Crystal record: YNbO4 (P-421m)

This crystal was derived from VNbO4 (P-421m; itself made from NbO2 by substitution) by replacing V by Y.

Method
We optimised the atoms and lattice with plane-wave PBEsol in VASP, keeping the symmetry. We then ran r2SCAN+rVV10 (VASP) on the result. For comparison we relaxed it with the machine-learned potential MACE-MPA-0.

Computing times, on virtual CPUs of a shared server
Method | k-points | One run
PBEsol (VASP) | 7×7×6 | 2.6 min on 2 CPUs
r2SCAN+rVV10 (VASP) | 7×7×6 | 5.6 min on 4 CPUs
MACE-MPA-0 | n/a | under 1 s on 1 CPU
One run is the wall time to compute the 12-atom cell from scratch, at fixed geometry with those k-points, plus any analysis of its bands, orbitals and charges, which differs between methods.

Structure
The crystal is tetragonal, P-421m (No. 113), with a = 4.868 Å, c = 6.570 Å. Its sites are O 4e (0.293, 0.207, 0.097), 4e (0.316, 0.184, 0.653); Y 2c (1/2, 0, 0.371); Nb 2c (0, 1/2, 0.125). Y has 6 O at 2.18 to 2.29 Å; Nb has 6 O at 1.93 to 2.04 Å.

Properties
Band gap (eV): PBEsol gives 2.50, r2SCAN+rVV10 gives 2.90
Formation energy (eV/atom): PBEsol gives −3.192
Volume per atom (Å³): PBEsol gives 12.97, MACE-MPA-0 gives 13.64
Harmonic-mean electron mass (m_e): PBEsol gives 1.343
Harmonic-mean hole mass (m_e): PBEsol gives 2.53

In PBEsol the gap is indirect; the valence edge is mainly O p; the conduction edge is mainly Nb d.

Experiment
A sample of this composition has been made, with a cell that fits C2/c (quoted by Mindat.org (n.d.)).

Stability
At 0 K, MACE-MPA-0 finds a vibration that is very soft or unstable.